Relaxed structures: MnAl

In MnAl, one Al atom in 16 was replaced by Nb, Rh or Ta. All runs used one cell of 32 atoms, in which the atoms and the lattice relaxed.

Nb substituting for Al in MnAl (Pm-3m), 1 in 16, spin-polarized, relaxed in r2SCAN:
{"group": "Fm-3m", "cell": {"a": 12.18}, "sites": [["Al", "4a", 0, 0, 0], ["Al", "8c", 0.25, 0.25, 0.25], ["Al", "24d", 0, 0.25, 0.25], ["Al", "24e", 0, 0, 0.2523], ["Mn", "32f", 0.1243, 0.1243, 0.1243], ["Mn", "32f", 0.1266, 0.1266, 0.3734], ["Nb", "4b", 0, 0, 0.5]]}

Nb substituting for Al in MnAl (Pm-3m), 1 in 16, spin-polarized, relaxed in PBEsol:
{"group": "Fm-3m", "cell": {"a": 11.685}, "sites": [["Al", "4a", 0, 0, 0], ["Al", "8c", 0.25, 0.25, 0.25], ["Al", "24d", 0, 0.25, 0.25], ["Al", "24e", 0, 0, 0.2515], ["Mn", "32f", 0.125, 0.125, 0.125], ["Mn", "32f", 0.1268, 0.1268, 0.3732], ["Nb", "4b", 0, 0, 0.5]]}

Nb substituting for Al in MnAl (Pm-3m), 1 in 16, spin-polarized, relaxed in HSE06:
{"group": "Fm-3m", "cell": {"a": 12.488}, "sites": [["Al", "4a", 0, 0, 0], ["Al", "8c", 0.25, 0.25, 0.25], ["Al", "24d", 0, 0.25, 0.25], ["Al", "24e", 0, 0, 0.2556], ["Mn", "32f", 0.1239, 0.1239, 0.1239], ["Mn", "32f", 0.127, 0.127, 0.373], ["Nb", "4b", 0, 0, 0.5]]}

Rh substituting for Al in MnAl (Pm-3m), 1 in 16, spin-polarized, relaxed in r2SCAN:
{"group": "Fm-3m", "cell": {"a": 12.149}, "sites": [["Al", "4a", 0, 0, 0], ["Al", "8c", 0.25, 0.25, 0.25], ["Al", "24d", 0, 0.25, 0.25], ["Al", "24e", 0, 0, 0.2531], ["Mn", "32f", 0.124, 0.124, 0.124], ["Mn", "32f", 0.127, 0.127, 0.373], ["Rh", "4b", 0, 0, 0.5]]}

Rh substituting for Al in MnAl (Pm-3m), 1 in 16, spin-polarized, relaxed in PBEsol:
{"group": "Fm-3m", "cell": {"a": 11.664}, "sites": [["Al", "4a", 0, 0, 0], ["Al", "8c", 0.25, 0.25, 0.25], ["Al", "24d", 0, 0.25, 0.25], ["Al", "24e", 0, 0, 0.2508], ["Mn", "32f", 0.125, 0.125, 0.125], ["Mn", "32f", 0.1262, 0.1262, 0.3738], ["Rh", "4b", 0, 0, 0.5]]}

Rh substituting for Al in MnAl (Pm-3m), 1 in 16, spin-polarized, relaxed in HSE06:
{"group": "Fm-3m", "cell": {"a": 12.437}, "sites": [["Al", "4a", 0, 0, 0], ["Al", "8c", 0.25, 0.25, 0.25], ["Al", "24d", 0, 0.25, 0.25], ["Al", "24e", 0, 0, 0.2538], ["Mn", "32f", 0.1245, 0.1245, 0.1245], ["Mn", "32f", 0.1258, 0.1258, 0.3742], ["Rh", "4b", 0, 0, 0.5]]}

Ta substituting for Al in MnAl (Pm-3m), 1 in 16, spin-polarized, relaxed in r2SCAN:
{"group": "Fm-3m", "cell": {"a": 12.167}, "sites": [["Al", "4a", 0, 0, 0], ["Al", "8c", 0.25, 0.25, 0.25], ["Al", "24d", 0, 0.25, 0.25], ["Al", "24e", 0, 0, 0.2526], ["Mn", "32f", 0.1243, 0.1243, 0.1243], ["Mn", "32f", 0.1265, 0.1265, 0.3735], ["Ta", "4b", 0, 0, 0.5]]}

Ta substituting for Al in MnAl (Pm-3m), 1 in 16, spin-polarized, relaxed in PBEsol:
{"group": "Fm-3m", "cell": {"a": 11.684}, "sites": [["Al", "4a", 0, 0, 0], ["Al", "8c", 0.25, 0.25, 0.25], ["Al", "24d", 0, 0.25, 0.25], ["Al", "24e", 0, 0, 0.252], ["Mn", "32f", 0.1249, 0.1249, 0.1249], ["Mn", "32f", 0.1271, 0.1271, 0.3729], ["Ta", "4b", 0, 0, 0.5]]}

Ta substituting for Al in MnAl (Pm-3m), 1 in 16, spin-polarized, relaxed in HSE06:
{"group": "Fm-3m", "cell": {"a": 12.476}, "sites": [["Al", "4a", 0, 0, 0], ["Al", "8c", 0.25, 0.25, 0.25], ["Al", "24d", 0, 0.25, 0.25], ["Al", "24e", 0, 0, 0.2556], ["Mn", "32f", 0.1238, 0.1238, 0.1238], ["Mn", "32f", 0.1268, 0.1268, 0.3732], ["Ta", "4b", 0, 0, 0.5]]}
